Trigonal ZnBi2Se4 from first principles

This crystal was built from ZnIn2Se4 (R3m) by replacing In by Bi.

r2SCAN+D3(BJ): meta-GGA DFT (VASP), gave the structure
HSE06+D3(BJ): hybrid DFT (VASP), at the r2SCAN+D3(BJ) geometry
rev-vdW-DF2: plane-wave DFT (VASP), relaxed for itself
r2SCAN0: hybrid DFT (VASP), at the r2SCAN+D3(BJ) geometry

Computing times, on virtual CPUs of a shared Intel Xeon server
Method | k-points | One run
r2SCAN+D3(BJ) (VASP) | 7×7×7 | 3.6 min on 6 CPUs
rev-vdW-DF2 (VASP) | 7×7×7 | 2.4 min on 2 CPUs
r2SCAN+rVV10 (VASP) | 7×7×7 | 8.4 min on 2 CPUs
r2SCAN0 (VASP) | 4×4×4 | 7.8 min on 16 CPUs
HSE06+D3(BJ) (VASP) | 4×4×4 | 6 min on 16 CPUs
One run is the wall time to compute the 7-atom cell from scratch, at fixed geometry with those k-points, plus any analysis of its bands, orbitals and charges, which differs between methods. Semilocal runs correct the energies, forces and stresses of r2SCAN0 (VASP) for a coarse k-mesh, and a single run's time leaves them out.

A machine-learned potential finds that this structure, once disturbed, distorts and gains at least 117 meV per atom. Spin-orbit coupling is left out of the properties listed below, though the crystal holds Bi. r2SCAN0 is a global hybrid on r2SCAN. r2SCAN0 typically makes a semiconductor's gap 0.7 eV too wide.

The crystal is trigonal (R3m). Its primitive cell in extended XYZ format, in Å:
7
Lattice="4.1335 0 0 2.0667 -3.5797 0 -2.0667 1.1932 -13.734" pbc="T T T"
Zn 4.134 -2.386 -13.626
Se 4.133 -2.386 -10.21
Se 2.067 -1.193 -13.031
Se 2.067 -1.193 -5.88
Se 0 0 -2.498
Bi 4.133 -2.386 -4.105
Bi 2.067 -1.193 -8.711

Zn has 4 Se at 2.46 to 2.61 Å.

Method | Band gap (eV) | Formation energy (eV/atom) | Volume per atom (Å³) | Harmonic-mean hole mass (m_e)
r2SCAN+D3(BJ) | 0.53 | −0.356 | 29.03 | 1.17
HSE06+D3(BJ) | 0.77 | n/a | n/a | n/a
rev-vdW-DF2 | 0.42 | −0.294 | 29.56 | 0.78
r2SCAN0 | 1.43 | n/a | n/a | n/a

In r2SCAN+D3(BJ) the gap is indirect; the valence edge is mainly Se p; the conduction edge is mainly Se p and Bi p.